Relaxed structures: Cd2HgSSe2

Films of Cd2HgSSe2 with (100) faces were cut to different thicknesses. Each has the bulk's composition, and bare surfaces. Indices refer to the conventional cell of the ordered crystal (I-4m2). The in-plane lattice was held at the bulk's, and all atoms relaxed.

Cd2HgSSe2 (I-4m2), relaxed in HSE06 (VASP):
{"group": "I-4m2", "cell": {"a": 4.298, "c": 18.2}, "sites": [["Cd", "4e", 0, 0, 0.3277], ["Hg", "2a", 0, 0, 0], ["S", "2c", 0, 0.5, 0.25], ["Se", "4f", 0, 0.5, 0.5868]]}

Cd2HgSSe2 (I-4m2), relaxed in r2SCAN (VASP):
{"group": "I-4m2", "cell": {"a": 4.299, "c": 18.158}, "sites": [["Cd", "4e", 0, 0, 0.3274], ["Hg", "2a", 0, 0, 0], ["S", "2c", 0, 0.5, 0.25], ["Se", "4f", 0, 0.5, 0.5874]]}

Cd2HgSSe2 (I-4m2), relaxed in PBEsol+D3 (SIESTA):
{"group": "I-4m2", "cell": {"a": 4.247, "c": 17.925}, "sites": [["Cd", "4e", 0, 0, 0.3264], ["Hg", "2a", 0, 0, 0], ["S", "2c", 0, 0.5, 0.25], ["Se", "4f", 0, 0.5, 0.5879]]}

The (100) surface of Cd2HgSSe2 (I-4m2), 4.3 Å film, relaxed in HSE06 (VASP):
12
Lattice="4.2979 0 0 0 18.1999 0 0 0 15.1322" pbc="T T F"
Se 0 16.78 5.754
Se 0 10.037 6.065
Cd 2.149 15.536 6.52
Cd 0 12.354 7.209
S 0 4.356 7.307
Hg 2.149 9.186 7.283
Hg 0 0.086 7.85
S 2.149 13.456 7.826
Cd 2.149 3.254 7.923
Cd 0 6.436 8.612
Se 2.149 0.937 9.068
Se 2.149 7.68 9.378

The (100) surface of Cd2HgSSe2 (I-4m2), 4.3 Å film, relaxed in PBEsol (Quantum ESPRESSO):
12
Lattice="4.2631 0 0 0 18.016 0 0 0 15.1322" pbc="T T F"
Se 0 16.605 5.742
Se 0 9.937 6.06
Cd 2.132 15.377 6.543
Cd 0 12.233 7.212
S 0 4.314 7.273
Hg 2.132 9.094 7.299
Hg 0 0.086 7.833
Cd 2.132 3.225 7.92
S 2.132 13.322 7.859
Cd 0 6.369 8.589
Se 2.132 0.929 9.073
Se 2.132 7.597 9.39

The (100) surface of Cd2HgSSe2 (I-4m2), 4.3 Å film, relaxed in r2SCAN (VASP):
12
Lattice="4.2988 0 0 0 18.1577 0 0 0 15.1322" pbc="T T F"
Se 0 16.727 5.741
Se 0 10.02 6.053
Cd 2.149 15.502 6.55
Cd 0 12.328 7.221
S 0 4.345 7.269
Hg 2.149 9.169 7.296
Hg 0 0.09 7.836
Cd 2.149 3.249 7.912
S 2.149 13.424 7.863
Cd 0 6.423 8.583
Se 2.149 0.941 9.079
Se 2.149 7.649 9.392

The (100) surface of Cd2HgSSe2 (I-4m2), 4.3 Å film, relaxed in PBEsol+D3 (SIESTA):
12
Lattice="4.2468 0 0 0 17.9275 0 0 0 15.1322" pbc="T T F"
Se 0 10.16 5.957
Se 0 16.354 6.076
S 0 4.209 6.665
Hg 2.123 9.136 7.131
Cd 2.123 15.185 7.059
Cd 2.123 3.221 7.553
Cd 0 12.184 7.579
Hg 0 0.172 8.001
Cd 0 6.221 8.073
S 2.123 13.173 8.467
Se 2.123 7.39 9.056
Se 2.123 1.196 9.176

The (100) surface of Cd2HgSSe2 (I-4m2), 6.4 Å film, relaxed in HSE06 (VASP):
18
Lattice="4.2979 0 0 0 18.1999 0 0 0 17.2645" pbc="T T F"
Se 0 10.707 6.301
Se 0 16.594 6.278
S 0 4.469 6.45
Cd 2.149 3.296 6.877
Hg 2.149 9.401 6.905
Cd 2.149 15.303 6.885
Se 2.149 1.329 8.632
Cd 0 5.795 8.632
Se 2.149 7.409 8.632
Cd 0 12.02 8.632
S 2.149 13.487 8.632
Hg 0 17.869 8.632
Cd 2.149 3.296 10.387
Hg 2.149 9.401 10.359
Cd 2.149 15.303 10.38
S 0 4.469 10.815
Se 0 10.707 10.963
Se 0 16.594 10.986

The (100) surface of Cd2HgSSe2 (I-4m2), 6.4 Å film, relaxed in PBEsol (Quantum ESPRESSO):
18
Lattice="4.2631 0 0 0 18.016 0 0 0 17.2645" pbc="T T F"
Se 0 10.62 6.307
Se 0 16.435 6.265
S 0 4.429 6.447
Cd 2.132 3.272 6.933
Cd 2.132 15.164 6.929
Hg 2.132 9.324 6.96
Se 2.132 1.287 8.632
Cd 0 5.709 8.632
Se 2.132 7.308 8.632
Cd 0 11.887 8.632
S 2.132 13.339 8.632
Hg 0 17.639 8.632
Cd 2.132 3.272 10.332
Hg 2.132 9.324 10.304
Cd 2.132 15.164 10.335
S 0 4.429 10.818
Se 0 10.62 10.957
Se 0 16.435 10.999

The (100) surface of Cd2HgSSe2 (I-4m2), 6.4 Å film, relaxed in r2SCAN (VASP):
18
Lattice="4.2988 0 0 0 18.1577 0 0 0 17.2645" pbc="T T F"
Se 0 16.556 6.248
Se 0 10.708 6.292
S 0 4.456 6.44
Cd 2.149 3.288 6.902
Hg 2.149 9.399 6.931
Cd 2.149 15.278 6.893
Se 2.149 1.304 8.632
Cd 0 5.762 8.632
Se 2.149 7.376 8.632
Cd 0 11.992 8.632
S 2.149 13.458 8.632
Hg 0 17.775 8.632
Hg 2.149 9.399 10.333
Cd 2.149 3.288 10.363
Cd 2.149 15.278 10.371
S 0 4.456 10.824
Se 0 10.708 10.972
Se 0 16.556 11.017

The (100) surface of Cd2HgSSe2 (I-4m2), 6.4 Å film, relaxed in PBEsol+D3 (SIESTA):
18
Lattice="4.2468 0 0 0 17.9275 0 0 0 17.2645" pbc="T T F"
Se 0 16.374 6.212
Se 0 10.635 6.257
S 0 4.441 6.404
Cd 2.123 3.235 6.897
Hg 2.123 9.277 6.938
Cd 2.123 15.046 6.887
Se 2.123 1.266 8.632
Cd 0 5.643 8.632
Se 2.123 7.265 8.632
Cd 0 11.828 8.632
S 2.123 13.268 8.632
Hg 0 17.506 8.632
Hg 2.123 9.277 10.327
Cd 2.123 3.235 10.368
Cd 2.123 15.046 10.377
S 0 4.441 10.86
Se 0 10.635 11.007
Se 0 16.374 11.052

The (100) surface of Cd2HgSSe2 (I-4m2), 8.5 Å film, relaxed in HSE06 (VASP):
24
Lattice="4.2979 0 0 0 18.1999 0 0 0 19.3967" pbc="T T F"
Se 0 16.374 6.213
S 0 4.558 6.301
Se 0 10.708 6.364
Cd 2.149 3.442 6.853
Hg 2.149 9.453 7.115
Cd 2.149 15.239 7.131
Hg 0 18.084 8.176
Cd 0 5.971 8.382
Se 2.149 1.432 8.533
Cd 0 12.077 8.608
Se 2.149 7.477 8.798
S 2.149 13.483 8.891
S 0 4.383 10.506
Se 0 16.577 10.598
Cd 2.149 2.977 10.789
Se 0 10.532 10.864
Cd 2.149 15.071 11.015
Hg 2.149 8.984 11.221
Hg 0 0.353 12.282
Cd 0 6.139 12.266
Cd 0 12.542 12.544
Se 2.149 1.608 13.033
S 2.149 13.658 13.096
Se 2.149 7.275 13.184

The (100) surface of Cd2HgSSe2 (I-4m2), 8.5 Å film, relaxed in PBEsol (Quantum ESPRESSO):
24
Lattice="4.2631 0 0 0 18.016 0 0 0 19.3967" pbc="T T F"
Se 0 16.168 6.226
S 0 4.526 6.298
Se 0 10.633 6.384
Cd 2.132 3.435 6.916
Hg 2.132 9.392 7.179
Cd 2.132 15.08 7.205
Hg 0 17.876 8.176
Cd 0 5.913 8.373
Se 2.132 1.405 8.539
Cd 0 11.947 8.636
Se 2.132 7.399 8.821
S 2.132 13.33 8.944
S 0 4.322 10.453
Se 0 16.407 10.575
Cd 2.132 2.939 10.761
Se 0 10.413 10.857
Cd 2.132 14.921 11.024
Hg 2.132 8.868 11.221
Hg 0 0.384 12.218
Cd 0 6.072 12.192
Cd 0 12.443 12.48
Se 2.132 1.625 13.013
S 2.132 13.534 13.099
Se 2.132 7.16 13.171

The (100) surface of Cd2HgSSe2 (I-4m2), 8.5 Å film, relaxed in r2SCAN (VASP):
24
Lattice="4.2988 0 0 0 18.1577 0 0 0 19.3967" pbc="T T F"
Se 0 16.299 6.194
S 0 4.55 6.277
Se 0 10.707 6.355
Cd 2.149 3.453 6.881
Hg 2.149 9.456 7.156
Cd 2.149 15.202 7.168
Hg 0 18.03 8.141
Cd 0 5.961 8.357
Se 2.149 1.423 8.538
Cd 0 12.049 8.61
Se 2.149 7.452 8.815
S 2.149 13.443 8.926
S 0 4.364 10.471
Se 0 16.53 10.582
Cd 2.149 2.97 10.787
Se 0 10.502 10.859
Cd 2.149 15.039 11.039
Hg 2.149 8.951 11.256
Hg 0 0.377 12.241
Cd 0 6.123 12.228
Cd 0 12.532 12.515
Se 2.149 1.628 13.041
S 2.149 13.629 13.12
Se 2.149 7.22 13.203

The (100) surface of Cd2HgSSe2 (I-4m2), 8.5 Å film, relaxed in PBEsol+D3 (SIESTA):
24
Lattice="4.2468 0 0 0 17.9275 0 0 0 19.3967" pbc="T T F"
S 0 4.486 6.238
Se 0 16.083 6.168
Se 0 10.566 6.361
Cd 2.123 3.387 6.951
Hg 2.123 9.328 7.293
Cd 2.123 15.027 7.265
Hg 0 17.822 8.116
Cd 0 5.881 8.299
Se 2.123 1.399 8.634
Cd 0 11.962 8.566
Se 2.123 7.311 8.927
S 2.123 13.276 9.008
S 0 4.312 10.389
Se 0 16.275 10.469
Cd 2.123 2.998 10.831
Se 0 10.363 10.763
Cd 2.123 14.845 11.098
Hg 2.123 8.858 11.28
Hg 0 0.365 12.104
Cd 0 6.063 12.131
Cd 0 12.351 12.445
Se 2.123 1.603 13.035
Se 2.123 7.12 13.229
S 2.123 13.449 13.158
